Relaxed structures: HgZnF4

In HgZnF4, every Hg atom was replaced by Mg or Ca. Each began in the structure of HgZnF4, and the atoms and the lattice relaxed within its symmetry.

CaZnF4 (I41/amd), unstable to distortion according to a learned potential, relaxed in PBE (Quantum ESPRESSO):
{"group": "I4_1/amd", "origin": 2, "cell": {"a": 5.308, "c": 10.537}, "sites": [["Ca", "4a", 0, 0.25, 0.875], ["F", "16f", 0.2349, 0, 0.5], ["Zn", "4b", 0, 0.25, 0.375]]}
